Nb3MoN2 (P3m1)

This crystal was built from Ta3MoN2 (P3m1; itself made from Ta2N by substitution) by replacing Ta by Nb.

Structure relaxed by r2SCAN in our DFT code. Relaxed separately: the hybrid HSE06 (our DFT code), PBEsol (our DFT code) and the machine-learned potential PET-MAD-S 1.6.

Computing times, on virtual CPUs of a shared AMD EPYC server
Method | k-points | One run
r2SCAN (our DFT code) | 14×14×4 | 52 s on 1 CPU
PBEsol (our DFT code) | 14×14×4 | 37 s on 1 CPU
r2SCAN+rVV10 (our DFT code) | 14×14×4 | 31 s on 1 CPU
MS1 (VASP) | 14×14×4 | not given
HSE06 (our DFT code) | 11×11×3 | 48 s on 4 CPUs
PET-MAD-S 1.6 | n/a | under 1 s on 1 CPU
PBEsol+DMFT (w2dynamics) | 16×16×6 | not given
One run is the wall time to compute the 6-atom cell from scratch, at fixed geometry with those k-points, plus any analysis of its bands, orbitals and charges, which differs between methods. DMFT's k-points and times are for primitive cells, which can have fewer atoms, and one run covers its bands and all the iterations of its loop.

HSE06 tends to make a metal's bands too wide and its moments too large, so a GGA is often nearer to measurement. The density of states is a broadened average over interpolated bands, and can be 20% or more from the value at the Fermi level itself.

The crystal is trigonal (P3m1). Its primitive cell in POSCAR format:
Nb3MoN2
1.0
3.1138 0 0
-1.5569 2.6967 0
0 0 9.5323
N Mo Nb
2 1 3
Direct
0.3333 0.6667 0.9952
0.3333 0.6667 0.5024
0 0 0.8769
0 0 0.3763
0.6667 0.3333 0.12
0.6667 0.3333 0.6292

Property | Method and value
Formation energy (eV/atom) | r2SCAN gives −0.717, HSE06 gives −0.692, PBEsol gives −0.766, PET-MAD-S 1.6 gives −0.733
Volume per atom (Å³) | r2SCAN gives 13.34, HSE06 gives 13.12, PBEsol gives 13.10, PET-MAD-S 1.6 gives 13.27
Bulk modulus (GPa) | r2SCAN gives 250, HSE06 gives 267, PBEsol gives 258
Density of states at E_F (states/eV per atom) | r2SCAN gives 0.51, HSE06 gives 0.41, PBEsol gives 0.49
Shear modulus (GPa) | r2SCAN gives 103, HSE06 gives 115, PBEsol gives 120
Debye temperature from elasticity (K) | r2SCAN gives 494, HSE06 gives 521, PBEsol gives 530
Highest phonon at Γ (cm⁻¹) | HSE06 gives 557, PBEsol gives 553, PET-MAD-S 1.6 gives 513

It has no band gap in r2SCAN, and the states at the Fermi level are mainly Nb d and Mo d. It has none in HSE06 either. Dynamical mean-field theory (PBEsol+DMFT in w2dynamics; U = 3.7 eV and J = 0.53 eV on Mo d; U = 3.1 eV and J = 0.48 eV on Nb d; a static U of 6 eV on N p) describes the paramagnet at 600 K. Such results depend on U and J, and some true Mott insulators stay metals. The paramagnet is a Fermi liquid. It has a mass enhancement of 1.1 and no large unscreened d moment.

At 0 K, PBEsol finds no imaginary vibration at the zone centre, though PET-MAD-S 1.6 finds a vibration that is very soft or unstable.